Computed properties of Mn3Pd3AsP2 (P-62m)

Mn3Pd3AsP2 was derived from Mn3Ni3AsP2 (P-62m; itself made from MnNiP by substitution) by replacing Ni by Pd.

How was it computed?
Structure relaxed by PBE in our DFT code. Also run on that structure: r2SCAN (our DFT code) and optB88-vdW (VASP). Relaxed separately: the machine-learned potential PET-OMat-S.

Computing times, on virtual CPUs of a shared Intel Xeon (Granite Rapids) server
Method | k-points | One run
PBE (our DFT code) | 6×6×9 | 2.1 min on 2 CPUs
optB88-vdW (VASP) | 6×6×9 | not given
r2SCAN (our DFT code) | 6×6×9 | 3 min on 4 CPUs
PET-OMat-S | n/a | under 1 s on 1 CPU
One run is the wall time to compute the 9-atom cell from scratch, at fixed geometry with those k-points, plus any analysis of its bands, orbitals and charges, which differs between methods.

The density of states is a broadened average over interpolated bands, and can be 20% or more from the value at the Fermi level itself. The formation energy's elemental references include antiferromagnetic fcc Mn and orthorhombic P. Bulk Mn3Pd3AsP2 was computed with parallel spins. At its relaxed geometry under PBE, the lower of two antiparallel starts ends within 15 meV per magnetic atom, so the true order is left open.

Where are the atoms?
The crystal is hexagonal (P-62m). Its primitive cell in fractional coordinates:
a, b, c = 6.48, 6.48, 3.707 Å; α, β, γ = 90°, 90°, 120°
P 0.3333 0.6667 0.5
P 0.6667 0.3333 0.5
Mn 0.591 0 0
Mn 0 0.591 0
Mn 0.409 0.409 0
Pd 0.2737 0 0.5
Pd 0 0.2737 0.5
Pd 0.7263 0.7263 0.5
As 0 0 0

What does the calculation predict?
Property | PBE | PET-OMat-S | r2SCAN | optB88-vdW
Formation energy (eV/atom) | −0.319 | −0.336 | n/a | n/a
Spin moment per atom (μB) | 1.24 | n/a | 1.34 | 1.22
Volume per atom (Å³) | 14.98 | 14.87 | n/a | n/a
Density of states at E_F (states/eV per atom) | 0.50 | n/a | 0.30 | 0.63

It has no band gap in PBE.

What is known of its stability?
At 0 K, PET-OMat-S finds it unstable, with imaginary vibration in a supercell of 72 atoms (down to 40i cm⁻¹).